Relaxed structures: Li4Cd2SiGeO8

One point defect at a time was put into Li4Cd2SiGeO8: Li vacancy (site 1 of 2); O vacancy (site 4 of 6); Cd vacancy (site 1 of 2). The perfect cell has 32 atoms. Its lattice was held, and the atoms relaxed.

A neutral Li vacancy (site 1 of 2) in Li4Cd2SiGeO8 (Pm), 32-atom cell, spin-polarized, relaxed in PBEsol:
31
Lattice="0 5.4125 -5.0931 0 -5.4284 -5.11 -6.5339 -0.0079 -5.1015" pbc="T T T"
Si -6.486 0.991 -12.796
O -6.515 -0.624 -12.415
O -5.177 1.762 -12.17
Li -4.911 -3.678 -10.298
Ge -3.32 -1.062 -10.302
Li -4.943 1.795 -10.267
O -3.422 0.656 -9.92
O -4.746 3.614 -9.671
O -4.708 -1.913 -9.628
O -1.875 -1.84 -9.647
O -6.494 1.005 -9.436
O -6.413 -4.319 -9.334
Si -6.482 0.963 -7.792
Cd -3.186 1.013 -7.79
Li -4.921 -1.809 -7.687
Li -1.603 -1.768 -7.716
Li -4.95 3.607 -7.74
Li -1.596 3.602 -7.677
Cd -3.234 -4.453 -7.601
O -1.278 -3.614 -7.338
O -5.171 1.729 -7.164
O -1.283 1.758 -7.089
O -3.255 -1.075 -6.957
O -3.29 4.248 -6.957
Cd -0.047 -1.071 -5.155
Ge -3.303 -0.986 -5.189
Li -1.607 1.76 -5.125
Cd -0.074 4.598 -5.134
O -3.275 0.738 -4.737
O -1.91 -1.761 -4.454
O -0.005 -0.613 -2.229

A neutral O vacancy (site 4 of 6) in Li4Cd2SiGeO8 (Pm), 32-atom cell, relaxed in PBEsol:
31
Lattice="0 5.4125 -5.0931 0 -5.4284 -5.11 -6.5339 -0.0079 -5.1015" pbc="T T T"
O -6.491 -0.64 -12.459
O -5.22 1.741 -12.182
Li -4.921 -3.627 -10.27
Ge -3.267 -1.015 -10.257
Cd -6.53 4.535 -10.253
Li -4.908 1.804 -10.213
O -3.267 0.702 -9.797
O -4.646 3.652 -9.738
O -4.693 -1.817 -9.587
O -1.841 -1.817 -9.587
O -6.525 -4.29 -9.38
Li -5.174 -1.887 -7.751
Li -1.36 -1.887 -7.751
Li -4.848 3.574 -7.771
Li -1.686 3.574 -7.771
Cd -3.267 -4.486 -7.697
Si -6.532 0.985 -7.733
Si -0.002 0.985 -7.733
Cd -3.267 0.64 -7.569
O -1.314 -3.671 -7.089
O -5.183 1.718 -7.132
O -1.351 1.718 -7.132
O -3.267 4.286 -6.903
Ge -3.267 -0.893 -5.414
Cd -0.004 -0.877 -5.16
Li -1.613 1.802 -5.16
Li -1.626 -3.608 -5.12
O -3.267 0.795 -4.735
O -1.888 -1.76 -4.645
O -0.009 1.138 -4.27
O -0.043 -0.624 -2.256

A neutral Cd vacancy (site 1 of 2) in Li4Cd2SiGeO8 (Pm), 32-atom cell, spin-polarized, relaxed in PBEsol:
31
Lattice="0 5.4125 -5.0931 0 -5.4284 -5.11 -6.5339 -0.0079 -5.1015" pbc="T T T"
O -5.369 1.782 -12.097
Ge -3.267 -0.987 -10.285
Cd -6.533 4.493 -10.269
Li -4.911 -3.64 -10.244
Li -4.897 1.761 -10.226
O -4.693 -1.83 -9.662
O -1.841 -1.83 -9.662
O -3.267 0.709 -9.702
O -4.68 3.606 -9.624
O -6.504 -4.329 -9.389
Li -4.901 -1.924 -7.752
Li -1.633 -1.924 -7.752
Si -6.506 0.966 -7.751
Si -0.028 0.966 -7.751
Li -4.901 3.715 -7.71
Li -1.633 3.715 -7.71
Cd -3.267 0.877 -7.529
O -6.474 -0.631 -7.353
O -0.06 -0.631 -7.353
O -5.215 1.804 -7.148
O -1.319 1.804 -7.148
O -1.165 -3.631 -7.004
O -3.267 -1.291 -7.011
O -3.267 4.333 -6.916
Ge -3.267 -1.056 -5.253
Cd -0.001 -0.92 -5.176
O -3.267 0.727 -5.233
Li -1.637 -3.652 -5.133
Li -1.623 1.789 -5.134
O -1.854 -1.806 -4.531
O -0.03 1.099 -4.279
